Relaxed structures: K4PtNiH4

One point defect at a time was put into K4PtNiH4: K vacancy (5-fold site); K interstitial. The perfect cell has 30 atoms. Its lattice was held, and the atoms relaxed.

A neutral K vacancy (5-fold site) in K4PtNiH4 (P4/mmm), 30-atom cell, spin-polarized, relaxed in PBEsol (VASP):
29
Lattice="4.0242 4.0242 0 -8.0485 4.0242 0 0 0 11.9776" pbc="T T T"
H 0 0 1.514
H -3.806 3.806 1.5
H -0.218 4.243 1.5
K -1.905 1.905 1.688
K -2.119 6.144 1.688
H -2.035 2.035 4.28
K 0.051 3.973 4.319
K -4.075 4.075 4.319
H -1.989 6.013 4.28
K 0 0 4.352
H 2.012 2.012 4.4
Pt -2.033 2.033 5.941
Pt -1.991 6.016 5.941
Pt 2.012 2.012 6.06
K -4.048 4.048 7.541
K 0.024 4 7.541
K 0 0 7.575
H -2.033 2.033 7.606
H -1.991 6.016 7.606
H 2.012 2.012 7.74
K -1.956 1.956 10.199
K -2.068 6.093 10.199
H 0 0 10.396
H -3.915 3.915 10.375
H -0.109 4.133 10.375
K 2.012 2.012 11.27
Ni -3.824 3.824 11.928
Ni -0.2 4.225 11.928
Ni 0 0 11.951

A neutral K interstitial in K4PtNiH4 (P4/mmm), 30-atom cell, relaxed in PBEsol (VASP):
31
Lattice="4.0242 4.0242 0 -8.0485 4.0242 0 0 0 11.9776" pbc="T T T"
Ni -3.896 4.197 0.018
Ni -4.152 7.876 0.018
K 1.539 1.948 1.296
K -1.539 6.101 1.296
H 0 4.024 1.475
H -3.772 4.024 1.564
H 3.772 4.024 1.564
K -2.012 2.012 1.658
K -4.024 6.036 2.909
H 2.031 2.228 4.305
H -2.031 5.821 4.305
H -2.012 2.012 4.44
K 0 4.024 4.41
K 0.09 0.374 4.658
K -4.114 3.651 4.658
Pt -2.213 5.912 5.963
Pt -5.835 6.161 5.963
Pt -2.012 2.012 6.116
K 0 4.024 7.616
H -2.248 6.008 7.617
H -5.8 6.065 7.617
K 0.049 0.077 7.734
K -4.073 3.947 7.734
H -2.012 2.012 7.772
K -6.022 6.04 10.225
K -2.027 6.033 10.225
H 0 4.024 10.327
K -2.012 2.012 10.4
H -4.031 4.154 10.442
H -4.018 7.919 10.442
Ni 0 4.024 11.879
